Relaxed structures: ZrTiN2

In ZrTiN2, every Ti atom was replaced by Si, V or Hf. Each began in the structure of ZrTiN2, and the atoms and the lattice relaxed within its symmetry.

ZrHfN2 (Pmmn), relaxed in PBE (VASP):
{"group": "Pmmn", "origin": 2, "cell": {"a": 3.223, "b": 4.566, "c": 6.472}, "sites": [["Hf", "2a", 0.25, 0.25, 0.627], ["N", "2b", 0.25, 0.75, 0.1333], ["N", "2b", 0.25, 0.75, 0.6176], ["Zr", "2a", 0.25, 0.25, 0.1223]]}

ZrHfN2 (Pmmn), held on the lattice of ZrTiN2, relaxed in PBE (VASP):
{"group": "Pmmn", "origin": 2, "cell": {"a": 3.132, "b": 4.457, "c": 6.268}, "sites": [["Hf", "2a", 0.25, 0.25, 0.6263], ["N", "2b", 0.25, 0.75, 0.1316], ["N", "2b", 0.25, 0.75, 0.6191], ["Zr", "2a", 0.25, 0.25, 0.1231]]}
